Relaxed structures: In4AsSb3

One point defect at a time was put into In4AsSb3: In vacancy (site 1 of 4); Sb vacancy (site 1 of 3); In-on-Sb antisite (site 1 of 3). The perfect cell has 32 atoms. Its lattice was held, and the atoms relaxed.

A neutral In vacancy (site 1 of 4) in In4AsSb3 (P3m1), 32-atom cell, relaxed in r2SCAN:
{"group": "P3m1", "cell": {"a": 9.095, "c": 14.976}, "sites": [["As", "1b", "1/3", "2/3", 0.6858], ["As", "3d", 0.3256, 0.1628, 0.6883], ["In", "1a", 0, 0, 0.253], ["In", "1b", "1/3", "2/3", 0.5088], ["In", "1b", "1/3", "2/3", 0.9868], ["In", "3d", 0.0001, 0.5001, 0.2472], ["In", "3d", 0.3158, 0.1579, 0.9869], ["In", "3d", 0.3372, 0.1686, 0.5138], ["In", "3d", 0.5049, 0.0097, 0.7303], ["Sb", "1a", 0, 0, 0.442], ["Sb", "1a", 0, 0, 0.8944], ["Sb", "1b", "1/3", "2/3", 0.178], ["Sb", "3d", 0.3301, 0.1651, 0.1787], ["Sb", "3d", 0.5002, 0.0003, 0.4373], ["Sb", "3d", 0.5018, 0.0035, 0.9235]]}

A neutral In vacancy (site 1 of 4) in In4AsSb3 (P3m1), 32-atom cell, relaxed in PBEsol:
{"group": "P3m1", "cell": {"a": 9.047, "c": 14.886}, "sites": [["As", "1b", "1/3", "2/3", 0.6871], ["As", "3d", 0.3167, 0.1584, 0.6921], ["In", "1a", 0, 0, 0.2533], ["In", "1b", "1/3", "2/3", 0.5096], ["In", "1b", "1/3", "2/3", 0.9867], ["In", "3d", 0.312, 0.156, 0.9851], ["In", "3d", 0.3361, 0.1681, 0.5163], ["In", "3d", 0.5004, 0.0008, 0.2473], ["In", "3d", 0.5062, 0.0123, 0.7288], ["Sb", "1a", 0, 0, 0.4424], ["Sb", "1a", 0, 0, 0.8852], ["Sb", "1b", "1/3", "2/3", 0.1783], ["Sb", "3d", 0.3294, 0.1647, 0.1775], ["Sb", "3d", 0.5008, 0.0016, 0.4381], ["Sb", "3d", 0.5019, 0.0038, 0.9227]]}

A neutral Sb vacancy (site 1 of 3) in In4AsSb3 (P3m1), 32-atom cell, relaxed in r2SCAN:
{"group": "P3m1", "cell": {"a": 9.095, "c": 14.976}, "sites": [["As", "1b", "1/3", "2/3", 0.682], ["As", "3d", 0.3397, 0.1698, 0.6853], ["In", "1a", 0, 0, 0.2531], ["In", "1a", 0, 0, 0.7011], ["In", "1b", "1/3", "2/3", 0.5042], ["In", "1b", "1/3", "2/3", 0.9846], ["In", "3d", 0.0007, 0.5004, 0.2442], ["In", "3d", 0.0077, 0.5038, 0.7427], ["In", "3d", 0.2829, 0.1415, 0.9865], ["In", "3d", 0.3376, 0.1688, 0.5054], ["Sb", "1a", 0, 0, 0.4429], ["Sb", "1b", "1/3", "2/3", 0.177], ["Sb", "3d", 0.0007, 0.5004, 0.4357], ["Sb", "3d", 0.3293, 0.1647, 0.179], ["Sb", "3d", 0.5049, 0.0098, 0.9315]]}

A neutral Sb vacancy (site 1 of 3) in In4AsSb3 (P3m1), 32-atom cell, relaxed in PBEsol:
{"group": "P3m1", "cell": {"a": 9.047, "c": 14.886}, "sites": [["As", "1b", "1/3", "2/3", 0.6827], ["As", "3d", 0.3407, 0.1704, 0.6864], ["In", "1a", 0, 0, 0.254], ["In", "1a", 0, 0, 0.6996], ["In", "1b", "1/3", "2/3", 0.5047], ["In", "1b", "1/3", "2/3", 0.982], ["In", "3d", 0.0009, 0.5004, 0.2437], ["In", "3d", 0.0078, 0.5039, 0.744], ["In", "3d", 0.275, 0.1375, 0.9848], ["In", "3d", 0.3382, 0.1691, 0.5064], ["Sb", "1a", 0, 0, 0.4438], ["Sb", "1b", "1/3", "2/3", 0.1753], ["Sb", "3d", 0.0008, 0.5004, 0.4352], ["Sb", "3d", 0.3286, 0.1643, 0.1777], ["Sb", "3d", 0.5065, 0.013, 0.9332]]}

A neutral In-on-Sb antisite (site 1 of 3) in In4AsSb3 (P3m1), 32-atom cell, relaxed in r2SCAN:
{"group": "P3m1", "cell": {"a": 9.095, "c": 14.976}, "sites": [["As", "1b", "1/3", "2/3", 0.6848], ["As", "3d", 0.3334, 0.1667, 0.679], ["In", "1a", 0, 0, 0.2486], ["In", "1a", 0, 0, 0.7354], ["In", "1a", 0, 0, 0.9192], ["In", "1b", "1/3", "2/3", 0.508], ["In", "1b", "1/3", "2/3", 0.9868], ["In", "3d", 0.0046, 0.5023, 0.2491], ["In", "3d", 0.332, 0.166, 0.996], ["In", "3d", 0.3353, 0.1676, 0.5026], ["In", "3d", 0.5021, 0.0043, 0.731], ["Sb", "1a", 0, 0, 0.4372], ["Sb", "1b", "1/3", "2/3", 0.1769], ["Sb", "3d", 0.0031, 0.5015, 0.437], ["Sb", "3d", 0.3365, 0.1683, 0.1835], ["Sb", "3d", 0.5015, 0.0029, 0.9229]]}

A neutral In-on-Sb antisite (site 1 of 3) in In4AsSb3 (P3m1), 32-atom cell, relaxed in PBEsol:
{"group": "P3m1", "cell": {"a": 9.047, "c": 14.886}, "sites": [["As", "1b", "1/3", "2/3", 0.6861], ["As", "3d", 0.3329, 0.1665, 0.6794], ["In", "1a", 0, 0, 0.2483], ["In", "1a", 0, 0, 0.7356], ["In", "1a", 0, 0, 0.9197], ["In", "1b", "1/3", "2/3", 0.509], ["In", "1b", "1/3", "2/3", 0.9851], ["In", "3d", 0.0053, 0.5026, 0.2488], ["In", "3d", 0.3302, 0.1651, 0.9956], ["In", "3d", 0.3355, 0.1677, 0.5025], ["In", "3d", 0.5023, 0.0046, 0.7314], ["Sb", "1a", 0, 0, 0.4371], ["Sb", "1b", "1/3", "2/3", 0.1756], ["Sb", "3d", 0.0036, 0.5018, 0.437], ["Sb", "3d", 0.3367, 0.1683, 0.1834], ["Sb", "3d", 0.5021, 0.0042, 0.9231]]}
